Monoclinic K2CAs2 from first principles

K2CAs2 was built from K2CN2 (C2/m) by replacing N by As.

HSE06: hybrid DFT (our DFT code), gave the structure
r2SCAN: meta-GGA DFT (our DFT code), relaxed for itself
MACE-MPA-0: machine-learned potential, relaxed for itself
HLE17: meta-GGA DFT (VASP), at the HSE06 geometry

Computing times, on virtual CPUs of a shared AMD EPYC server
Method | k-points | One run
HSE06 (our DFT code) | 6×6×4 | 55 s on 2 CPUs
HSE06 (VASP) | 4×4×3 | not given
r2SCAN (our DFT code) | 6×6×4 | 32 s on 1 CPU
HLE17 (VASP) | 6×6×4 | not given
LAK (VASP) | 6×6×4 | not given
DD-r2SCANH (VASP) | 3×3×2 | not given
MACE-MPA-0 | n/a | under 1 s on 1 CPU
One run is the wall time to compute the 5-atom cell from scratch, at fixed geometry with those k-points, plus any analysis of its bands, orbitals and charges, which differs between methods. One run of DD-r2SCANH (VASP) leaves out the run for its permittivity. Semilocal runs correct the energies, forces and stresses of HSE06 (VASP) for a coarse k-mesh, and a single run's time leaves them out.

A machine-learned potential finds that this structure, once disturbed, distorts and gains at least 17 meV per atom. The formation energy's elemental references include diamond-cubic C. HLE17 is the meta-GGA TPSS with its exchange raised by a quarter and its correlation halved, for band gaps.

The crystal is monoclinic (C2/m). Its primitive cell in extended XYZ format, in Å:
5
Lattice="3.5407 -3.4596 0.0392 3.5407 3.4596 0.0392 -2.167 0 6.5494" pbc="T T T"
C 0 0 0
As 0.942 0 1.484
As 3.972 0 5.144
K 0.404 0 4.915
K 4.511 0 1.713

Property | HSE06 | r2SCAN | MACE-MPA-0 | HLE17
Band gap (eV) | 1.98 | 1.62 | n/a | 1.78
Formation energy (eV/atom) | −0.001 | −0.130 | 0.010 | n/a
Volume per atom (Å³) | 32.21 | 31.38 | 31.29 | n/a
Harmonic-mean electron mass (m_e) | 1.098 | n/a | n/a | 1.511
Harmonic-mean hole mass (m_e) | 1.24 | 1.26 | n/a | n/a
Highest TO phonon at Γ (cm⁻¹) | n/a | n/a | 1001 | n/a

In HSE06 the gap is indirect. The hybrid DD-r2SCANH in the program VASP disagrees on the band gap, giving 2.82 eV.

At 0 K, PBEsol in the program Quantum ESPRESSO finds a vibration that is very soft or unstable.